Relaxed structures: CoRuGeSi

Biaxial strain was applied to CoRuGeSi in the (110) plane. Positive strain is tensile. Indices refer to the conventional cell of the ordered crystal (P4mm). The atoms and the rest of the lattice relaxed, so that the only stress is the imposed one.

CoRuGeSi (P4mm), relaxed in r2SCAN (VASP):
{"group": "P4mm", "cell": {"a": 3.131, "c": 5.23}, "sites": [["Co", "1b", 0.5, 0.5, 0.3106], ["Ge", "1b", 0.5, 0.5, 0.8646], ["Ru", "1a", 0, 0, 0.6583], ["Si", "1a", 0, 0, 0.1665]]}

CoRuGeSi (P4mm), -1% biaxial strain in the (110) plane, relaxed in PBEsol (GPAW):
{"group": "Cmm2", "cell": {"a": 4.367, "b": 4.439, "c": 5.182}, "sites": [["Co", "2b", 0, 0.5, 0.3139], ["Ge", "2b", 0, 0.5, 0.8639], ["Ru", "2a", 0, 0, 0.6563], ["Si", "2a", 0, 0, 0.1659]]}

CoRuGeSi (P4mm), -1% biaxial strain in the (110) plane, relaxed in r2SCAN (VASP):
{"group": "Cmm2", "cell": {"a": 4.384, "b": 4.455, "c": 5.178}, "sites": [["Co", "2b", 0, 0.5, 0.312], ["Ge", "2b", 0, 0.5, 0.8647], ["Ru", "2a", 0, 0, 0.6576], ["Si", "2a", 0, 0, 0.1657]]}

CoRuGeSi (P4mm), -1% biaxial strain in the (110) plane, relaxed in LDA (SIESTA):
{"group": "Cmm2", "cell": {"a": 4.334, "b": 4.405, "c": 5.159}, "sites": [["Co", "2b", 0, 0.5, 0.3139], ["Ge", "2b", 0, 0.5, 0.8655], ["Ru", "2a", 0, 0, 0.6544], ["Si", "2a", 0, 0, 0.1662]]}

CoRuGeSi (P4mm), -2% biaxial strain in the (110) plane, relaxed in PBEsol (GPAW):
{"group": "Cmm2", "cell": {"a": 4.323, "b": 4.469, "c": 5.129}, "sites": [["Co", "2b", 0, 0.5, 0.3154], ["Ge", "2b", 0, 0.5, 0.864], ["Ru", "2a", 0, 0, 0.6556], ["Si", "2a", 0, 0, 0.165]]}

CoRuGeSi (P4mm), -2% biaxial strain in the (110) plane, relaxed in r2SCAN (VASP):
{"group": "Cmm2", "cell": {"a": 4.339, "b": 4.485, "c": 5.126}, "sites": [["Co", "2b", 0, 0.5, 0.3136], ["Ge", "2b", 0, 0.5, 0.8649], ["Ru", "2a", 0, 0, 0.6568], ["Si", "2a", 0, 0, 0.1648]]}

CoRuGeSi (P4mm), -2% biaxial strain in the (110) plane, relaxed in LDA (SIESTA):
{"group": "Cmm2", "cell": {"a": 4.29, "b": 4.434, "c": 5.107}, "sites": [["Co", "2b", 0, 0.5, 0.3153], ["Ge", "2b", 0, 0.5, 0.8656], ["Ru", "2a", 0, 0, 0.654], ["Si", "2a", 0, 0, 0.1651]]}

CoRuGeSi (P4mm), -3% biaxial strain in the (110) plane, relaxed in PBEsol (GPAW):
{"group": "Cmm2", "cell": {"a": 4.279, "b": 4.502, "c": 5.077}, "sites": [["Co", "2b", 0, 0.5, 0.3171], ["Ge", "2b", 0, 0.5, 0.8641], ["Ru", "2a", 0, 0, 0.6548], ["Si", "2a", 0, 0, 0.164]]}

CoRuGeSi (P4mm), -3% biaxial strain in the (110) plane, relaxed in r2SCAN (VASP):
{"group": "Cmm2", "cell": {"a": 4.295, "b": 4.517, "c": 5.074}, "sites": [["Co", "2b", 0, 0.5, 0.3152], ["Ge", "2b", 0, 0.5, 0.8651], ["Ru", "2a", 0, 0, 0.6558], ["Si", "2a", 0, 0, 0.1639]]}

CoRuGeSi (P4mm), -3% biaxial strain in the (110) plane, relaxed in LDA (SIESTA):
{"group": "Cmm2", "cell": {"a": 4.247, "b": 4.465, "c": 5.055}, "sites": [["Co", "2b", 0, 0.5, 0.3169], ["Ge", "2b", 0, 0.5, 0.8657], ["Ru", "2a", 0, 0, 0.6534], ["Si", "2a", 0, 0, 0.164]]}

CoRuGeSi (P4mm), -3% biaxial strain in the (110) plane, other dimensions held, relaxed in PBEsol (GPAW):
{"group": "Cmm2", "cell": {"a": 4.279, "b": 4.411, "c": 5.077}, "sites": [["Co", "2b", 0, 0.5, 0.3171], ["Ge", "2b", 0, 0.5, 0.865], ["Ru", "2a", 0, 0, 0.6541], ["Si", "2a", 0, 0, 0.1638]]}

CoRuGeSi (P4mm), -3% biaxial strain in the (110) plane, other dimensions held, relaxed in r2SCAN (VASP):
{"group": "Cmm2", "cell": {"a": 4.295, "b": 4.428, "c": 5.074}, "sites": [["Co", "2b", 0, 0.5, 0.3154], ["Ge", "2b", 0, 0.5, 0.8659], ["Ru", "2a", 0, 0, 0.655], ["Si", "2a", 0, 0, 0.1636]]}

CoRuGeSi (P4mm), -3% biaxial strain in the (110) plane, other dimensions held, relaxed in LDA (SIESTA):
{"group": "Cmm2", "cell": {"a": 4.247, "b": 4.378, "c": 5.055}, "sites": [["Co", "2b", 0, 0.5, 0.3169], ["Ge", "2b", 0, 0.5, 0.8666], ["Ru", "2a", 0, 0, 0.6527], ["Si", "2a", 0, 0, 0.1637]]}
